Relaxed structures: In5AlP4As2

One point defect at a time was put into In5AlP4As2: As-on-P antisite (site 3 of 4); Al-on-P antisite (site 4 of 4); P-on-As antisite (next to 2 Al and 2 In). The perfect cell has 24 atoms. Its lattice was held, and the atoms relaxed.

A neutral As-on-P antisite (site 3 of 4) in In5AlP4As2 (Pm), 24-atom cell, relaxed in r2SCAN:
24
Lattice="5.8956 4.1735 0.0004 -5.8956 4.1735 -0.0004 0.0008 4.1735 12.5061" pbc="T T T"
As 1.51 2.087 0.039
P 1.508 6.26 0.041
In -0.002 4.213 0.06
In -0.002 8.307 0.06
In 2.969 6.26 2.124
P -1.429 4.17 2.205
P 4.467 4.177 2.206
In -2.905 6.26 2.186
As 1.275 6.26 4.137
Al -0.073 4.172 4.161
As -4.621 6.26 4.175
Al -0.073 8.348 4.161
P -1.431 4.174 6.113
In 2.982 6.26 6.133
P -1.431 8.346 6.113
In -2.915 6.26 6.172
In -0.045 4.175 8.282
As -4.383 6.26 8.334
As 1.513 6.26 8.291
In -0.045 8.346 8.282
In 3.013 6.26 10.421
P -1.433 8.344 10.439
P 4.463 8.35 10.44
In -2.904 6.26 10.486

A neutral As-on-P antisite (site 3 of 4) in In5AlP4As2 (Pm), 24-atom cell, relaxed in PBEsol:
24
Lattice="5.8647 4.1603 0.0007 -5.8647 4.1603 -0.0007 0.0014 4.1603 12.4576" pbc="T T T"
As 1.501 2.08 0.04
P 1.499 6.24 0.04
In -0.002 4.202 0.059
In -0.002 8.279 0.059
In 2.956 6.24 2.112
P -1.424 4.157 2.191
P 4.441 4.164 2.192
In -2.886 6.24 2.178
Al -0.073 4.159 4.144
As 1.271 6.24 4.118
Al -0.073 8.322 4.144
As -4.594 6.24 4.16
P -1.426 4.161 6.094
In -2.897 6.24 6.149
In 2.97 6.24 6.108
P -1.426 8.32 6.094
In -0.047 4.162 8.251
As -4.36 6.24 8.304
As 1.505 6.24 8.258
In -0.047 8.319 8.251
In -2.887 6.24 10.449
In 3 6.24 10.381
P -1.425 8.317 10.4
P 4.44 8.324 10.4

A neutral Al-on-P antisite (site 4 of 4) in In5AlP4As2 (Pm), 24-atom cell, relaxed in r2SCAN:
24
Lattice="5.8956 4.1735 0.0004 -5.8956 4.1735 -0.0004 0.0008 4.1735 12.5061" pbc="T T T"
In 0.09 4.174 0.055
In -2.983 6.174 2.095
In 2.913 6.346 2.095
P -1.394 4.174 2.167
Al 4.534 4.174 2.208
Al -0.077 4.174 4.142
As -4.634 6.249 4.145
As 1.262 6.272 4.145
Al -0.091 8.347 4.419
P -1.449 4.174 6.061
In -2.925 6.254 6.159
In 2.97 6.267 6.159
P -1.461 8.347 6.294
In -0.035 4.174 8.196
As -4.38 6.26 8.321
As 1.516 6.261 8.321
In -0.033 8.347 8.408
P 4.482 8.347 10.315
In -2.873 6.249 10.46
In 3.023 6.272 10.46
P -1.436 8.347 10.517
P 1.518 6.238 12.49
In 5.85 8.347 12.459
P 1.518 10.456 12.49

A neutral Al-on-P antisite (site 4 of 4) in In5AlP4As2 (Pm), 24-atom cell, relaxed in PBEsol:
24
Lattice="5.8647 4.1603 0.0007 -5.8647 4.1603 -0.0007 0.0014 4.1603 12.4576" pbc="T T T"
In 0.093 4.16 0.057
In -2.961 6.156 2.077
In 2.904 6.324 2.078
P -1.387 4.16 2.152
Al 4.511 4.16 2.208
Al -0.074 4.16 4.124
As -4.605 6.227 4.119
As 1.26 6.254 4.12
Al -0.088 8.321 4.413
P -1.445 4.16 6.041
In -2.91 6.234 6.129
In 2.955 6.247 6.129
P -1.46 8.321 6.284
In -0.037 4.16 8.163
As -4.357 6.24 8.288
As 1.508 6.241 8.289
In -0.035 8.321 8.384
P 4.458 8.321 10.277
In -2.857 6.229 10.42
In 3.008 6.252 10.421
P -1.43 8.321 10.484
P 1.506 6.215 12.44
In 5.82 8.321 12.411
P 1.506 10.426 12.44

A neutral P-on-As antisite (next to 2 Al and 2 In) in In5AlP4As2 (Pm), 24-atom cell, relaxed in r2SCAN:
24
Lattice="5.8956 4.1735 0.0004 -5.8956 4.1735 -0.0004 0.0008 4.1735 12.5061" pbc="T T T"
P 1.507 6.26 0.034
P 1.508 2.087 0.071
In 0.028 4.175 0.065
In 0.028 8.346 0.065
In 2.971 6.26 2.125
P -1.426 4.173 2.204
P 4.47 4.174 2.204
In -2.941 6.26 2.178
P -4.615 6.26 4.143
As 1.272 6.26 4.143
Al -0.045 4.125 4.153
Al -0.045 8.395 4.153
P -1.431 4.173 6.096
In -2.938 6.26 6.099
P -1.431 8.348 6.096
In 2.974 6.26 6.153
In -0.058 4.175 8.283
As -4.381 6.26 8.295
As 1.514 6.26 8.334
In -0.058 8.346 8.283
In -2.909 6.26 10.469
In 2.987 6.26 10.503
P -1.435 8.347 10.456
P 4.461 8.347 10.457

A neutral P-on-As antisite (next to 2 Al and 2 In) in In5AlP4As2 (Pm), 24-atom cell, relaxed in PBEsol:
24
Lattice="5.8647 4.1603 0.0007 -5.8647 4.1603 -0.0007 0.0014 4.1603 12.4576" pbc="T T T"
P 1.497 6.24 0.034
P 1.498 2.08 0.073
In 0.028 4.162 0.064
In 0.028 8.319 0.064
In 2.958 6.24 2.114
P -1.421 4.159 2.19
P 4.444 4.161 2.191
In -2.923 6.24 2.168
Al -0.042 4.109 4.136
P -4.586 6.24 4.125
As 1.266 6.24 4.126
Al -0.042 8.371 4.136
P -1.425 4.16 6.076
In -2.92 6.24 6.073
In 2.96 6.24 6.129
P -1.425 8.321 6.076
In -0.06 4.162 8.252
As -4.358 6.24 8.262
As 1.506 6.24 8.304
In -0.06 8.319 8.252
In -2.892 6.24 10.43
P -1.427 8.321 10.417
P 4.437 8.32 10.418
In 2.973 6.24 10.467
